Relaxed structures: MgSc4AgZn2

The amount of Hg in MgSc4AgZn2 was varied, by putting it in place of one Ag atom in cells of 56 and 32 atoms. In each cell the atoms and the lattice relaxed.

MgSc4AgZn2 (R-3m), relaxed in HSE06:
{"group": "R-3m", "cell": {"a": 4.85, "c": 23.776}, "sites": [["Ag", "3b", 0, 0, 0.5], ["Mg", "3a", 0, 0, 0], ["Sc", "6c", 0, 0, 0.128], ["Sc", "6c", 0, 0, 0.3791], ["Zn", "6c", 0, 0, 0.256]]}

Hg substituting for Ag in MgSc4AgZn2 (R-3m), 14.3% Hg, relaxed in r2SCAN:
{"group": "R-3", "cell": {"a": 12.773, "c": 23.703}, "sites": [["Ag", "18f", 0.048, 0.2381, 0.1666], ["Hg", "3b", 0, 0, 0.5], ["Mg", "3a", 0, 0, 0], ["Mg", "18f", 0.0474, 0.2386, 0.6667], ["Sc", "6c", 0, 0, 0.1283], ["Sc", "6c", 0, 0, 0.378], ["Sc", "18f", 0.0474, 0.2377, 0.2869], ["Sc", "18f", 0.0478, 0.238, 0.0463], ["Sc", "18f", 0.0478, 0.2384, 0.795], ["Sc", "18f", 0.0479, 0.2402, 0.5386], ["Zn", "6c", 0, 0, 0.2562], ["Zn", "18f", 0.0477, 0.2379, 0.9235], ["Zn", "18f", 0.0478, 0.2394, 0.4092]]}

Hg substituting for Ag in MgSc4AgZn2 (R-3m), 14.3% Hg, relaxed in PBEsol:
{"group": "R-3", "cell": {"a": 12.651, "c": 23.5}, "sites": [["Ag", "18f", 0.0478, 0.81, 0.6666], ["Hg", "3a", 0, 0, 0], ["Mg", "3b", 0, 0, 0.5], ["Mg", "18f", 0.0475, 0.8089, 0.1667], ["Sc", "6c", 0, 0, 0.1224], ["Sc", "6c", 0, 0, 0.3721], ["Sc", "18f", 0.0475, 0.8098, 0.7872], ["Sc", "18f", 0.0478, 0.8095, 0.2947], ["Sc", "18f", 0.0478, 0.8098, 0.546], ["Sc", "18f", 0.048, 0.8074, 0.039], ["Zn", "6c", 0, 0, 0.244], ["Zn", "18f", 0.0477, 0.8089, 0.9096], ["Zn", "18f", 0.0478, 0.8098, 0.4233]]}

Hg substituting for Ag in MgSc4AgZn2 (R-3m), 14.3% Hg, relaxed in HSE06:
{"group": "R-3", "cell": {"a": 12.842, "c": 23.808}, "sites": [["Ag", "18f", 0.0481, 0.2383, 0.1667], ["Hg", "3b", 0, 0, 0.5], ["Mg", "3a", 0, 0, 0], ["Mg", "18f", 0.0475, 0.2386, 0.6667], ["Sc", "6c", 0, 0, 0.128], ["Sc", "6c", 0, 0, 0.3777], ["Sc", "18f", 0.0475, 0.2377, 0.2875], ["Sc", "18f", 0.0477, 0.2384, 0.7947], ["Sc", "18f", 0.0478, 0.238, 0.0459], ["Sc", "18f", 0.0479, 0.24, 0.5388], ["Zn", "6c", 0, 0, 0.2555], ["Zn", "18f", 0.0476, 0.2379, 0.9226], ["Zn", "18f", 0.0479, 0.2396, 0.4101]]}

Hg substituting for Ag in MgSc4AgZn2 (R-3m), 25% Hg, relaxed in r2SCAN:
{"group": "R-3m", "cell": {"a": 9.661, "c": 23.722}, "sites": [["Ag", "9d", 0, 0.5, 0.5], ["Hg", "3b", 0, 0, 0.5], ["Mg", "3a", 0, 0, 0], ["Mg", "9e", 0, 0.5, 0], ["Sc", "6c", 0, 0, 0.1279], ["Sc", "6c", 0, 0, 0.3782], ["Sc", "18h", 0.0003, 0.5001, 0.6204], ["Sc", "18h", 0.0028, 0.5014, 0.8719], ["Zn", "6c", 0, 0, 0.2564], ["Zn", "18h", 0.0013, 0.5007, 0.7424]]}

Hg substituting for Ag in MgSc4AgZn2 (R-3m), 25% Hg, relaxed in PBEsol:
{"group": "R-3m", "cell": {"a": 9.57, "c": 23.513}, "sites": [["Ag", "9d", 0, 0.5, 0.5], ["Hg", "3b", 0, 0, 0.5], ["Mg", "3a", 0, 0, 0], ["Mg", "9e", 0, 0.5, 0], ["Sc", "6c", 0, 0, 0.1275], ["Sc", "6c", 0, 0, 0.3777], ["Sc", "18h", 0.0004, 0.5002, 0.6207], ["Sc", "18h", 0.0033, 0.5017, 0.8723], ["Zn", "6c", 0, 0, 0.2563], ["Zn", "18h", 0.0007, 0.5003, 0.7428]]}

Hg substituting for Ag in MgSc4AgZn2 (R-3m), 25% Hg, relaxed in HSE06:
{"group": "R-3m", "cell": {"a": 9.713, "c": 23.817}, "sites": [["Ag", "9d", 0, 0.5, 0.5], ["Hg", "3b", 0, 0, 0.5], ["Mg", "3a", 0, 0, 0], ["Mg", "9e", 0, 0.5, 0], ["Sc", "6c", 0, 0, 0.1277], ["Sc", "6c", 0, 0, 0.3779], ["Sc", "18h", 0.0003, 0.5002, 0.6209], ["Sc", "18h", 0.0023, 0.5012, 0.8721], ["Zn", "6c", 0, 0, 0.2556], ["Zn", "18h", 0.0016, 0.5008, 0.7432]]}
